Hg2NiF4 (Imma)

The starting structure is that of Li2NiF4 (Imma), with Li replaced by Hg.

VASP relaxed the atoms and the lattice in PBE+U, with PBE PAW potentials (F, Ni_pv, Hg), a 520 eV cutoff, Gaussian smearing of 0.05 eV, U = 6.2 eV on Ni d and 5×5×5 k-points along the computed cell's own vectors. r2SCAN was run once at that geometry, with no U, from the same starting spins. The spins are collinear and spin–orbit coupling is left out, so no moment has an orbital part. An atom's moment is the part within a sphere round it, so the atoms' moments needn't add up to the cell's. In a test, such moments on V to Ni lay typically 0.2 to 0.4 μB from measured ordered moments. In a test, a search of spin orders like the one below ended with antiparallel spins for three in four known antiferromagnets, and with parallel ones for seven in eight ferromagnets.

Computing times, on virtual CPUs of a shared server
Method | k-points | Work | Runs | Total CPU time
PBE+U (VASP) | 5×5×5 | 1 cell of 14 atoms, relaxed | 6 | 8.3 h
r2SCAN (VASP) | 5×5×5 | 1 cell of 14 atoms, fixed geometry | 1 | 2 h
A total includes any relaxation, mostly from another method's geometry, and further runs for band edges, spin states, other properties or references, whose cells and meshes can differ.

A machine-learned potential finds that the relaxed structure, once disturbed, distorts and gains about 69 meV per atom or more. The atoms moved far, or the cell changed much in shape, as it relaxed. So its bonds may not be those of the starting structure. The PBE+U formation energy is against the pure elements, each relaxed by the same method but with no U on Ni. It includes the fitted corrections of Wang et al. (2021) that the Materials Project uses: −0.462 eV for each F and −2.541 eV for each Ni. In a test on known compounds, such values lay typically 0.05 eV per atom from measured enthalpies, and over 0.18 in one case of ten. It doesn't show whether the crystal is stable against other compounds.

The crystal is orthorhombic (Imma). Its 14-atom cell in fractional coordinates:
a, b, c = 7.004, 7.004, 7.004 Å; α, β, γ = 110.05°, 127.78°, 92.56°
F 0.248 0.1629 0.4149
F 0.248 0.8331 0.0851
F 0.6878 0.2083 0.4794
F 0.2289 0.2083 0.0206
F 0.7711 0.7917 0.9794
F 0.752 0.1669 0.9149
F 0.3122 0.7917 0.5206
F 0.752 0.8371 0.5851
Ni 0 0 0
Ni 0.5 0 0.5
Hg 0.259 0.509 0.75
Hg 0.5 0.5 0.5
Hg 0.5 0 0
Hg 0.741 0.491 0.25

Spin moments in μB, in the same order of atoms:
PBE+U: 0.05 0.05 0.03 0.03 0.03 0.05 0.03 0.05 1.83 1.83 0.00 0.00 0.00 0.00
r2SCAN: 0.07 0.07 0.04 0.04 0.04 0.07 0.04 0.07 1.75 1.75 0.00 0.00 0.00 0.00

Property | Method and value
Net spin moment of the 14-atom cell | PBE+U gives 4.00 μB, r2SCAN gives 4.00 μB
Formation energy | PBE+U gives −1.658 eV/atom
Volume | PBE+U gives 17.12 Å³ per atom

In PBE+U the state given has parallel spins, and a gap at the computed k-points. Its spins started with sizes of 3 μB on Ni. The crystal was first relaxed from a start with parallel spins, and two other patterns of signs were then tried at that geometry. The first state is the one given. The nearest other had antiparallel spins that cancel, and lay within 1 meV per atom of Ni of it, above or below. So small a difference leaves the true order open. The relaxation kept the symmetry of the atoms and their starting spins. Any distortions of under 0.02 Å were then averaged out.